Relaxed structures: Mg3SeTe2

In Mg3SeTe2, a fraction x of the Se atoms was replaced by S. Every composition used one cell of 12 atoms with 2 of these sites, and the atoms and the lattice relaxed.

Mg3SeTe2 (started in Immm), relaxed in revPBE (SIESTA):
{"group": "C2/m", "cell": {"a": 7.233, "b": 12.546, "c": 4.17, "beta": 125.17}, "sites": [["Mg", "2a", 0, 0, 0], ["Mg", "4g", 0, 0.3482, 0], ["Se", "2d", 0, 0.5, 0.5], ["Te", "4h", 0, 0.1685, 0.5]]}

Mg6SeSTe4 (C2/m), relaxed in revPBE (SIESTA):
{"group": "C2/m", "cell": {"a": 7.178, "b": 12.48, "c": 7.173, "beta": 109.69}, "sites": [["Mg", "4i", 0.2409, 0.5, 0.7514], ["Mg", "8j", 0.2423, 0.3535, 0.2441], ["S", "2b", 0, 0.5, 0], ["Se", "2c", 0, 0, 0.5], ["Te", "4g", 0, 0.1683, 0], ["Te", "4h", 0, 0.3304, 0.5]]}

Mg3STe2 (Immm), relaxed in PBEsol (VASP):
{"group": "Immm", "cell": {"a": 3.984, "b": 5.69, "c": 12.123}, "sites": [["Mg", "2a", 0, 0, 0], ["Mg", "4i", 0, 0, 0.3583], ["S", "2d", 0, 0.5, 0], ["Te", "4j", 0, 0.5, 0.3295]]}

Mg3STe2 (started in Immm), relaxed in revPBE (SIESTA):
{"group": "C2/m", "cell": {"a": 7.118, "b": 12.41, "c": 4.087, "beta": 125.03}, "sites": [["Mg", "2a", 0, 0, 0], ["Mg", "4g", 0, 0.3578, 0], ["S", "2d", 0, 0.5, 0.5], ["Te", "4h", 0, 0.1697, 0.5]]}
